Relaxed structures: Sr2ZrRuO6

In Sr2ZrRuO6, every Ru atom was replaced by Nb or Pb. Each began in the structure of Sr2ZrRuO6, and the atoms and the lattice relaxed within its symmetry.

Sr2ZrPbO6 (P4/mmm), held on the lattice of Sr2ZrRuO6, relaxed in PBE (VASP):
{"group": "P4/mmm", "cell": {"a": 4.083, "c": 8.135}, "sites": [["O", "2e", 0, 0.5, 0.5], ["O", "2f", 0, 0.5, 0], ["O", "2g", 0, 0, 0.2458], ["Pb", "1b", 0, 0, 0.5], ["Sr", "2h", 0.5, 0.5, 0.2482], ["Zr", "1a", 0, 0, 0]]}
